Relaxed structures: LaZn3Si2

The crystal structure of LaZn3Si2 was changed from P6/mmm to P63/mcm or P63/m. The composition was held, and the atoms and the lattice relaxed within each structure's symmetry.

LaZn3Si2 (P6/mmm), started as P6/mmm, relaxed in r2SCAN (VASP):
{"group": "P6/mmm", "cell": {"a": 5.625, "c": 3.968}, "sites": [["La", "1a", 0, 0, 0], ["Si", "2c", "1/3", "2/3", 0], ["Zn", "3g", 0, 0.5, 0.5]]}

LaZn3Si2 (P6/mmm), started as P6/mmm, relaxed in PBE (GPAW):
{"group": "P6/mmm", "cell": {"a": 5.647, "c": 4.018}, "sites": [["La", "1a", 0, 0, 0], ["Si", "2c", "1/3", "2/3", 0], ["Zn", "3g", 0, 0.5, 0.5]]}

LaZn3Si2 (P6/mmm), started as P63/mcm, relaxed in r2SCAN (VASP):
{"group": "P6/mmm", "cell": {"a": 5.595, "c": 4.011}, "sites": [["La", "1a", 0, 0, 0], ["Si", "2c", "1/3", "2/3", 0], ["Zn", "3g", 0, 0.5, 0.5]]}

LaZn3Si2 (P6/mmm), started as P63/mcm, relaxed in PBEsol (VASP):
{"group": "P6/mmm", "cell": {"a": 5.511, "c": 4.021}, "sites": [["La", "1a", 0, 0, 0], ["Si", "2c", "1/3", "2/3", 0], ["Zn", "3g", 0, 0.5, 0.5]]}
